Relaxed structures: WMoTe4

The amount of Bi in WMoTe4 was varied, by putting it in place of one Te atom (next to 3 W) in cells of 24 and 6 atoms. In each cell the atoms and the lattice relaxed.

Bi substituting for Te (next to 3 W) in WMoTe4 (P-6m2), 6.25% Bi, relaxed in rev-vdW-DF2 (VASP):
{"group": "P3m1", "cell": {"a": 7.055, "c": 14.124}, "sites": [["Bi", "1b", "1/3", "2/3", 0.3535], ["Mo", "1b", "1/3", "2/3", 0.9999], ["Mo", "3d", 0.3323, 0.1661, 0.9993], ["Te", "1a", 0, 0, 0.129], ["Te", "1a", 0, 0, 0.8701], ["Te", "1b", "1/3", "2/3", 0.6343], ["Te", "3d", 0.0001, 0.5001, 0.8709], ["Te", "3d", 0.3334, 0.1667, 0.3734], ["Te", "3d", 0.3349, 0.1675, 0.6299], ["Te", "3d", 0.5005, 0.0011, 0.1281], ["W", "1a", 0, 0, 0.5013], ["W", "3d", 0.0098, 0.5049, 0.5023]]}

Bi substituting for Te (next to 3 W) in WMoTe4 (P-6m2), 25% Bi, relaxed in rev-vdW-DF2 (VASP):
6
Lattice="3.4705 0 0 -1.7352 3.0055 0 0 0 14.6236" pbc="T T T"
Te 0 2.004 1.805
Bi 0 0 5.287
W 0 2.004 7.465
Te 0 0 9.293
Te 0 2.004 12.746
Mo 0 0 14.587
